Crystal record: Nd2MnIr3Si4 (P-4m2)

The starting structure is that of Ce2Ru3CoGe4 (P-4m2), with Ce replaced by Nd, Co replaced by Mn, Ru replaced by Ir, and Ge replaced by Si.

VASP relaxed the atoms and the lattice in PBE, with PBE PAW potentials (Si, Mn_pv, Nd_3, Ir), a 520 eV cutoff, Gaussian smearing of 0.1 eV and 5×5×3 k-points along the computed cell's own vectors. The spins are collinear and spin–orbit coupling is left out, so no moment has an orbital part. An atom's moment is the part within a sphere round it, so the atoms' moments needn't add up to the cell's. In a test, such moments on V to Ni lay typically 0.2 to 0.4 μB from measured ordered moments. In a test, a search of spin orders like the one below ended with antiparallel spins for three in four known antiferromagnets, and with parallel ones for seven in eight ferromagnets.

Computing times, on virtual CPUs of a shared server
Method | k-points | Work | Runs | Total CPU time
PBE (VASP) | 5×5×3 | 1 cell of 20 atoms, relaxed | 9 | 2.1 h
A total includes any relaxation, mostly from another method's geometry, and further runs for band edges, spin states, other properties or references, whose cells and meshes can differ.

The 4f electrons of Nd are frozen in the core, as in Nd³⁺, so no computed moment includes theirs. By Hund's rules the free ion has 3.27 μB, from spin and orbit together, and a crystal's field can lower that. The PBE formation energy is against the pure elements, each relaxed by the same method, and has no fitted corrections. In a test on known compounds, such values lay typically 0.05 eV per atom from measured enthalpies, and over 0.18 in one case of ten. It doesn't show whether the crystal is stable against other compounds.

The crystal is tetragonal (P-4m2). Its 20-atom cell in extended XYZ format, in Å:
20
Lattice="-4.0943 -4.0943 0 -4.0943 4.0943 0 0 0 -10.2053" pbc="T T T"
Si -4.094 -2.047 -1.272
Si -6.141 0 -6.387
Si -6.141 0 -8.933
Si -4.094 -2.047 -3.818
Si -4.094 2.047 -1.272
Si -2.047 0 -6.387
Si -2.047 0 -8.933
Si -4.094 2.047 -3.818
Mn -2.047 -2.047 0
Mn -2.047 2.047 0
Nd -6.141 0 -2.528
Nd -4.094 -2.047 -7.678
Nd -2.047 0 -2.528
Nd -4.094 2.047 -7.678
Ir 0 0 -5.103
Ir 0 0 0
Ir -2.047 -2.047 -5.103
Ir -4.094 0 -5.103
Ir -4.094 0 0
Ir -2.047 2.047 -5.103

Spin moments in μB, without the 4f electrons of Nd, in the same order of atoms:
PBE: 0.00 0.00 0.00 0.00 0.00 0.00 0.00 0.00 1.99 −1.99 0.00 0.00 0.00 0.00 0.00 0.00 −0.02 0.00 0.00 0.02

Net spin moment of the 20-atom cell, without the 4f electrons of Nd: PBE gives 0.00 μB
Formation energy: PBE gives −0.933 eV/atom
Volume: PBE gives 17.11 Å³ per atom

In PBE the state given has antiparallel spins that cancel, and no gap or one of under 0.1 eV. Its spins started with sizes of 4 μB on Mn. The cell was doubled to hold this order. The crystal was first relaxed from a start with parallel spins, and two other patterns of signs were then tried at that geometry. The lower lay 1 meV per atom of Mn below the first state, so it was relaxed in its turn and is the one given. The first had parallel spins, with a net moment of 4.39 μB for this cell. So small a difference leaves the true order open. The relaxation kept the symmetry of the atoms and their starting spins. Any distortions of under 0.02 Å were then averaged out.